Crystal record: In3Na5O4 (Cmmm)

In3Na5O4 was derived from In3Cu5O4 (C2/m; itself made from Cu2O by substitution) by replacing Cu by Na.

How was it computed?
Structure relaxed by PBE in the program VASP. Relaxed separately: the machine-learned potential MACE-MPA-0.

Computing times, on virtual CPUs of a shared server
Method | k-points | One run
PBE (VASP) | 6×6×3 | 2.8 min on 2 CPUs
r2SCAN (VASP) | 6×6×3 | 5.3 min on 6 CPUs
MACE-MPA-0 | n/a | under 1 s on 1 CPU
One run is the wall time to compute the 12-atom cell from scratch, at fixed geometry with those k-points, plus any analysis of its bands, orbitals and charges, which differs between methods.

An atom moved by 1.1 Å as the cell relaxed, so its bonds may not be those that it was built with. The cell's proportions changed by 55% as it relaxed. A machine-learned potential finds that this structure, once disturbed, distorts and gains at least 115 meV per atom. The density of states is a broadened average over interpolated bands, and can be 20% or more from the value at the Fermi level itself.

Where are the atoms?
data_In3Na5O4
_symmetry_space_group_name_H-M 'Cmmm'
_symmetry_Int_Tables_number 65
_cell_length_a 6.845
_cell_length_b 9.022
_cell_length_c 6.911
_cell_angle_alpha 90
_cell_angle_beta 90
_cell_angle_gamma 90
loop_
_atom_site_label
_atom_site_fract_x
_atom_site_fract_y
_atom_site_fract_z
O1 0 0.2449 0
O2 0 0.264 0.5
Na1 0.25 0.25 0.2487
Na2 0 0 0.5
In1 0 0 0
In2 0 0.5 0
In3 0 0.5 0.5

What does the calculation predict?
Method | Formation energy (eV/atom) | Volume per atom (Å³) | Bulk modulus (GPa) | Density of states within 0.4 eV of E_F (states/eV per atom)
PBE | −0.934 | 17.78 | n/a | 0.29
MACE-MPA-0 | −1.024 | 17.48 | 38 | n/a

It has no band gap in PBE, and the states at the Fermi level are mainly O p and In p.

What is known of its stability?
At 0 K, MACE-MPA-0 finds it unstable, with imaginary vibration at the zone centre (down to 94i cm⁻¹).